Relaxed structures: V2GaCl6

In V2GaCl6, every V atom was replaced by Nb or Ta. Each began in the structure of V2GaCl6, and the atoms and the lattice relaxed within its symmetry.

V2GaCl6 (C2/m), spin-polarized, unstable to distortion according to a learned potential, relaxed in rev-vdW-DF2 (VASP):
{"group": "C2/m", "cell": {"a": 11.466, "b": 3.618, "c": 10.488, "beta": 108.25}, "sites": [["Cl", "4i", 0.0298, 0, 0.2876], ["Cl", "4i", 0.1704, 0.5, 0.5779], ["Cl", "4i", 0.1969, 0.5, 0.1297], ["Ga", "2a", 0, 0, 0], ["V", "4i", 0.1752, 0.5, 0.3428]]}

Nb2GaCl6 (C2/m), unstable to distortion according to a learned potential, relaxed in rev-vdW-DF2 (VASP):
{"group": "C2/m", "cell": {"a": 12.66, "b": 3.343, "c": 10.546, "beta": 111.25}, "sites": [["Cl", "4i", 0.0398, 0, 0.2964], ["Cl", "4i", 0.1438, 0.5, 0.5837], ["Cl", "4i", 0.2004, 0.5, 0.1456], ["Ga", "2a", 0, 0, 0], ["Nb", "4i", 0.2022, 0.5, 0.3831]]}

Ta2GaCl6 (C2/m), unstable to distortion according to a learned potential, relaxed in rev-vdW-DF2 (VASP):
{"group": "C2/m", "cell": {"a": 12.773, "b": 3.309, "c": 10.56, "beta": 111.49}, "sites": [["Cl", "4i", 0.0397, 0, 0.2963], ["Cl", "4i", 0.1428, 0.5, 0.5837], ["Cl", "4i", 0.2008, 0.5, 0.1476], ["Ga", "2a", 0, 0, 0], ["Ta", "4i", 0.2027, 0.5, 0.3844]]}

Ta2GaCl6 (C2/m), held on the lattice of V2GaCl6, relaxed in r2SCAN+rVV10 (VASP):
{"group": "C2/m", "cell": {"a": 11.502, "b": 3.63, "c": 10.37, "beta": 110.77}, "sites": [["Cl", "4i", 0.0363, 0, 0.2967], ["Cl", "4i", 0.1399, 0.5, 0.5887], ["Cl", "4i", 0.2047, 0.5, 0.1454], ["Ga", "2a", 0, 0, 0], ["Ta", "4i", 0.2033, 0.5, 0.3858]]}

Ta2GaCl6 (C2/m), held on the lattice of V2GaCl6, relaxed in rev-vdW-DF2 (VASP):
{"group": "C2/m", "cell": {"a": 11.467, "b": 3.618, "c": 10.489, "beta": 108.25}, "sites": [["Cl", "4i", 0.041, 0, 0.3025], ["Cl", "4i", 0.1384, 0.5, 0.5895], ["Cl", "4i", 0.208, 0.5, 0.1492], ["Ga", "2a", 0, 0, 0], ["Ta", "4i", 0.2052, 0.5, 0.3874]]}
